Magnetic moments of CsFeNiF5 (Imma)

The starting structure is that of CsPdNiF5 (Imma), with Pd replaced by Fe.

Method
VASP relaxed the atoms and the lattice in PBE+U, with PBE PAW potentials (F, Fe_pv, Ni_pv, Cs_sv), a 520 eV cutoff, Gaussian smearing of 0.05 eV, U = 5.3 eV on Fe d, U = 6.2 eV on Ni d and 5×5×5 k-points along the computed cell's own vectors. r2SCAN was run once at that geometry, with no U, from the same starting spins. The spins are collinear and spin–orbit coupling is left out, so no moment has an orbital part. An atom's moment is the part within a sphere round it, so the atoms' moments needn't add up to the cell's. In a test, such moments on V to Ni lay typically 0.2 to 0.4 μB from measured ordered moments. In a test, a search of spin orders like the one below ended with antiparallel spins for three in four known antiferromagnets, and with parallel ones for seven in eight ferromagnets.

Computing times, on virtual CPUs of a shared Intel Xeon server
Method | k-points | Work | Runs | Total CPU time
PBE+U (VASP) | 5×5×5 | 1 cell of 16 atoms, relaxed | 7 | 8.9 h
r2SCAN (VASP) | 5×5×5 | 1 cell of 16 atoms, fixed geometry | 1 | 2.1 h
A total includes any relaxation, mostly from another method's geometry, and further runs for band edges, spin states, other properties or references, whose cells and meshes can differ.

The PBE+U formation energy is against the pure elements, each relaxed by the same method but with no U on Fe or Ni. It includes the fitted corrections of Wang et al. (2021) that the Materials Project uses: −0.462 eV for each F, −2.256 eV for each Fe and −2.541 eV for each Ni. In a test on known compounds, such values lay typically 0.05 eV per atom from measured enthalpies, and over 0.18 in one case of ten. It doesn't show whether the crystal is stable against other compounds.

Structure
The crystal is orthorhombic (Imma). Its 16-atom cell in JSON:
{"lattice_angstrom": [[-3.2842, 3.8003, 5.3836], [3.2842, -3.8003, 5.3836], [3.2842, 3.8003, -5.3836]], "species": ["F", "F", "F", "F", "F", "F", "F", "F", "F", "F", "Fe", "Fe", "Ni", "Ni", "Cs", "Cs"], "fractional": [[0.9447, 0.6534, 0.8436], [0.0553, 0.8989, 0.7087], [0.6902, 0.3466, 0.7913], [0.3098, 0.1011, 0.6564], [0.0553, 0.3466, 0.1564], [0.9447, 0.1011, 0.2913], [0.3206, 0.0706, 0.25], [0.6794, 0.9294, 0.75], [0.6902, 0.8989, 0.3436], [0.3098, 0.6534, 0.2087], [0.0, 0.0, 0.5], [0.0, 0.5, 0.0], [0.5, 0.0, 0.5], [0.0, 0.0, 0.0], [0.372, 0.622, 0.75], [0.628, 0.378, 0.25]]}

Spin moments in μB, in the same order of atoms:
PBE+U: 0.02 0.02 0.02 0.02 0.02 0.02 −0.04 −0.04 0.02 0.02 3.77 3.77 −1.84 −1.84 0.00 0.00
r2SCAN: 0.03 0.03 0.03 0.03 0.03 0.03 −0.07 −0.07 0.03 0.03 3.69 3.69 −1.75 −1.75 0.00 0.00

Results
Property | Method and value
Net spin moment of the 16-atom cell | PBE+U gives 4.00 μB, r2SCAN gives 4.00 μB
Formation energy | PBE+U gives −2.580 eV/atom
Volume | PBE+U gives 16.80 Å³ per atom

In PBE+U the state given has antiparallel spins that don't cancel, and a gap at the computed k-points. Its spins started with sizes of 5 μB on Fe and 3 μB on Ni. The crystal was first relaxed from a start with parallel spins, and two other patterns of signs were then tried at that geometry. The lower lay 16 meV per atom of Fe or Ni below the first state, so it was relaxed in its turn and is the one given. The first had parallel spins, with a net moment of 12.00 μB for this cell. An order that wasn't tried may lie lower. The relaxation kept the symmetry of the atoms and their starting spins. Any distortions of under 0.02 Å were then averaged out.